Computed properties of CsSbP2 (Fd-3m)

The starting structure is that of CsNbN2 (Fd-3m), with Nb replaced by Sb and N replaced by P.

PBE: plane-wave DFT (GPAW), gave the structure
SevenNet-l3i5: machine-learned potential, relaxed for itself
LDA: plane-wave DFT (VASP), relaxed for itself

Computing times, on virtual CPUs of a shared server
Method | k-points | One run
PBE (GPAW) | 6×6×6 | 5.4 min on 2 CPUs
LDA (VASP) | 6×6×6 | not given
r2SCAN (VASP) | 6×6×6 | not given
SevenNet-l3i5 | n/a | under 1 s on 1 CPU
One run is the wall time to compute the 8-atom cell from scratch, at fixed geometry with those k-points, plus any analysis of its bands, orbitals and charges, which differs between methods.

A machine-learned potential finds that this structure, once disturbed, distorts and gains at least 655 meV per atom. The density of states is a broadened average over interpolated bands, and can be 20% or more from the value at the Fermi level itself. The formation energy's elemental references include orthorhombic P. The k-mesh alone can make changes of about 3% in the density of states, so its trend here is hardly resolved.

The crystal is cubic (Fd-3m). Its primitive cell in extended XYZ format, in Å:
8
Lattice="0 5.7499 5.7499 5.7499 0 5.7499 5.7499 5.7499 0" pbc="T T T"
P 7.187 7.187 7.187
P 7.187 4.312 4.312
P 4.312 7.187 4.312
P 4.312 4.312 7.187
Sb 8.625 8.625 8.625
Sb 5.75 5.75 5.75
Cs 2.875 2.875 2.875
Cs 0 0 0

At 0 K, local-orbital PBEsol in the program CP2K finds it unstable, with imaginary vibration at the zone centre (down to 140i cm⁻¹). In PBE it is unstable against its elements.

Property | Method and value
Formation energy (eV/atom) | PBE gives 0.404, SevenNet-l3i5 gives 0.448, LDA gives 0.541
Volume per atom (Å³) | PBE gives 47.52, SevenNet-l3i5 gives 42.90, LDA gives 45.11
Bulk modulus (GPa) | SevenNet-l3i5 gives 134
Density of states at E_F (states/eV per atom) | PBE gives 0.95, LDA gives 0.87
Highest phonon at Γ (cm⁻¹) | SevenNet-l3i5 gives 341

It has no band gap in PBE, and the states at the Fermi level are mainly P p.